Relaxed structures: MgZrPd

In MgZrPd, every Pd atom was replaced by Ni, Pt or Au. Each began in the structure of MgZrPd, and the atoms and the lattice relaxed within its symmetry.

MgZrPd (P-62m), relaxed in optB88-vdW (VASP):
{"group": "P-62m", "cell": {"a": 7.414, "c": 3.591}, "sites": [["Mg", "3f", 0, 0.7437, 0], ["Pd", "1b", 0, 0, 0.5], ["Pd", "2c", "1/3", "2/3", 0], ["Zr", "3g", 0, 0.4084, 0.5]]}

MgZrPd (P-62m), relaxed in LDA (GPAW):
{"group": "P-62m", "cell": {"a": 7.297, "c": 3.505}, "sites": [["Mg", "3f", 0, 0.7429, 0], ["Pd", "1b", 0, 0, 0.5], ["Pd", "2c", "1/3", "2/3", 0], ["Zr", "3g", 0, 0.4074, 0.5]]}

MgZrPd (P-62m), relaxed in MS0 (VASP):
{"group": "P-62m", "cell": {"a": 7.309, "c": 3.671}, "sites": [["Mg", "3f", 0, 0.7471, 0], ["Pd", "1b", 0, 0, 0.5], ["Pd", "2c", "1/3", "2/3", 0], ["Zr", "3g", 0, 0.4114, 0.5]]}

MgZrPd (P-62m), relaxed in r2SCAN (our DFT code):
{"group": "P-62m", "cell": {"a": 7.395, "c": 3.606}, "sites": [["Mg", "3f", 0, 0.7462, 0], ["Pd", "1b", 0, 0, 0.5], ["Pd", "2c", "1/3", "2/3", 0], ["Zr", "3g", 0, 0.4109, 0.5]]}

MgZrPd (P-62m), relaxed in HSE06 (our DFT code):
{"group": "P-62m", "cell": {"a": 7.396, "c": 3.596}, "sites": [["Mg", "3f", 0, 0.7461, 0], ["Pd", "1b", 0, 0, 0.5], ["Pd", "2c", "1/3", "2/3", 0], ["Zr", "3g", 0, 0.4125, 0.5]]}

MgZrNi (P-62m), relaxed in MS0 (VASP):
{"group": "P-62m", "cell": {"a": 7.108, "c": 3.518}, "sites": [["Mg", "3f", 0, 0.7506, 0], ["Ni", "1b", 0, 0, 0.5], ["Ni", "2c", "1/3", "2/3", 0], ["Zr", "3g", 0, 0.4131, 0.5]]}

MgZrNi (P-62m), relaxed in LDA (SIESTA):
{"group": "P-62m", "cell": {"a": 7.061, "c": 3.391}, "sites": [["Mg", "3f", 0, 0.7485, 0], ["Ni", "1b", 0, 0, 0.5], ["Ni", "2c", "1/3", "2/3", 0], ["Zr", "3g", 0, 0.4118, 0.5]]}

MgZrPt (P-62m), relaxed in MS0 (VASP):
{"group": "P-62m", "cell": {"a": 7.18, "c": 3.766}, "sites": [["Mg", "3f", 0, 0.7477, 0], ["Pt", "1b", 0, 0, 0.5], ["Pt", "2c", "1/3", "2/3", 0], ["Zr", "3g", 0, 0.4097, 0.5]]}

MgZrPt (P-62m), relaxed in r2SCAN (our DFT code):
{"group": "P-62m", "cell": {"a": 7.218, "c": 3.76}, "sites": [["Mg", "3f", 0, 0.7478, 0], ["Pt", "1b", 0, 0, 0.5], ["Pt", "2c", "1/3", "2/3", 0], ["Zr", "3g", 0, 0.4103, 0.5]]}

MgZrPt (P-62m), relaxed in LDA (SIESTA):
{"group": "P-62m", "cell": {"a": 7.227, "c": 3.594}, "sites": [["Mg", "3f", 0, 0.7431, 0], ["Pt", "1b", 0, 0, 0.5], ["Pt", "2c", "1/3", "2/3", 0], ["Zr", "3g", 0, 0.4063, 0.5]]}

MgZrAu (P-62m), unstable to distortion according to a learned potential, relaxed in MS0 (VASP) (doubtful: it relaxed to a cell whose proportions differ from the given one's by over 8%):
{"group": "P-62m", "cell": {"a": 7.036, "c": 4.123}, "sites": [["Au", "1b", 0, 0, 0.5], ["Au", "2c", "1/3", "2/3", 0], ["Mg", "3f", 0, 0.7509, 0], ["Zr", "3g", 0, 0.4177, 0.5]]}

MgZrAu (P-62m), unstable to distortion according to a learned potential, relaxed in HSE06 (our DFT code):
{"group": "P-62m", "cell": {"a": 7.328, "c": 3.843}, "sites": [["Au", "1b", 0, 0, 0.5], ["Au", "2c", "1/3", "2/3", 0], ["Mg", "3f", 0, 0.7446, 0], ["Zr", "3g", 0, 0.4097, 0.5]]}

MgZrAu (P-62m), unstable to distortion according to a learned potential, relaxed in LDA (SIESTA):
{"group": "P-62m", "cell": {"a": 7.326, "c": 3.666}, "sites": [["Au", "1b", 0, 0, 0.5], ["Au", "2c", "1/3", "2/3", 0], ["Mg", "3f", 0, 0.74, 0], ["Zr", "3g", 0, 0.4033, 0.5]]}

MgZrAu (P-62m), held on the lattice of MgZrPd, relaxed in PBEsol (our DFT code):
{"group": "P-62m", "cell": {"a": 7.39, "c": 3.524}, "sites": [["Au", "1b", 0, 0, 0.5], ["Au", "2c", "1/3", "2/3", 0], ["Mg", "3f", 0, 0.7355, 0], ["Zr", "3g", 0, 0.3974, 0.5]]}

MgZrAu (P-62m), held on the lattice of MgZrPd, relaxed in MS0 (VASP):
{"group": "P-62m", "cell": {"a": 7.308, "c": 3.672}, "sites": [["Au", "1b", 0, 0, 0.5], ["Au", "2c", "1/3", "2/3", 0], ["Mg", "3f", 0, 0.7418, 0], ["Zr", "3g", 0, 0.4044, 0.5]]}

MgZrAu (P-62m), held on the lattice of MgZrPd, relaxed in r2SCAN (our DFT code):
{"group": "P-62m", "cell": {"a": 7.395, "c": 3.605}, "sites": [["Au", "1b", 0, 0, 0.5], ["Au", "2c", "1/3", "2/3", 0], ["Mg", "3f", 0, 0.7398, 0], ["Zr", "3g", 0, 0.4017, 0.5]]}

MgZrAu (P-62m), held on the lattice of MgZrPd, relaxed in LDA (SIESTA):
{"group": "P-62m", "cell": {"a": 7.346, "c": 3.475}, "sites": [["Au", "1b", 0, 0, 0.5], ["Au", "2c", "1/3", "2/3", 0], ["Mg", "3f", 0, 0.7346, 0], ["Zr", "3g", 0, 0.3962, 0.5]]}
